Relaxed structures: AlN

In AlN, one N atom in 18 was replaced by C, Si or P. All runs used one cell of 36 atoms, in which the atoms and the lattice relaxed.

C substituting for N in AlN (P63mc), 1 in 18, spin-polarized, relaxed in PBE (VASP):
{"group": "R3m", "cell": {"a": 9.445, "c": 15.007}, "sites": [["Al", "3a", 0, 0, 0.2729], ["Al", "3a", 0, 0, 0.6079], ["Al", "3a", 0, 0, 0.9438], ["Al", "9b", 0.1041, 0.5521, 0.1092], ["Al", "9b", 0.1102, 0.5551, 0.7757], ["Al", "9b", 0.1107, 0.2215, 0.7765], ["Al", "18c", 0.0006, 0.3338, 0.6102], ["C", "3a", 0, 0, 0.409], ["N", "3a", 0, 0, 0.0715], ["N", "3a", 0, 0, 0.7367], ["N", "9b", 0.1097, 0.5548, 0.2377], ["N", "9b", 0.1102, 0.5551, 0.904], ["N", "9b", 0.1109, 0.2219, 0.9045], ["N", "18c", 0.0003, 0.3365, 0.404]]}

Si substituting for N in AlN (P63mc), 1 in 18, spin-polarized, relaxed in PBE (VASP):
{"group": "R3m", "cell": {"a": 9.507, "c": 15.393}, "sites": [["Al", "3a", 0, 0, 0.2466], ["Al", "3a", 0, 0, 0.6077], ["Al", "3a", 0, 0, 0.9457], ["Al", "9b", 0.0812, 0.5406, 0.1209], ["Al", "9b", 0.1031, 0.5516, 0.7729], ["Al", "9b", 0.1105, 0.2211, 0.7779], ["Al", "18c", 0.0012, 0.3306, 0.2789], ["N", "3a", 0, 0, 0.073], ["N", "3a", 0, 0, 0.738], ["N", "9b", 0.1017, 0.5508, 0.8955], ["N", "9b", 0.1045, 0.5523, 0.2433], ["N", "9b", 0.1104, 0.5552, 0.5724], ["N", "18c", 0.0031, 0.3299, 0.7371], ["Si", "3a", 0, 0, 0.3942]]}

P substituting for N in AlN (P63mc), 1 in 18, relaxed in PBE (VASP):
{"group": "R3m", "cell": {"a": 9.507, "c": 15.274}, "sites": [["Al", "3a", 0, 0, 0.253], ["Al", "3a", 0, 0, 0.6081], ["Al", "3a", 0, 0, 0.945], ["Al", "9b", 0.0833, 0.5417, 0.1176], ["Al", "9b", 0.1055, 0.5527, 0.7737], ["Al", "9b", 0.1109, 0.2217, 0.7774], ["Al", "18c", 0.0008, 0.3319, 0.2783], ["N", "3a", 0, 0, 0.0725], ["N", "3a", 0, 0, 0.7377], ["N", "9b", 0.1046, 0.5523, 0.898], ["N", "9b", 0.106, 0.553, 0.2414], ["N", "9b", 0.1107, 0.5553, 0.5721], ["N", "18c", 0.0025, 0.3394, 0.4039], ["P", "3a", 0, 0, 0.3998]]}
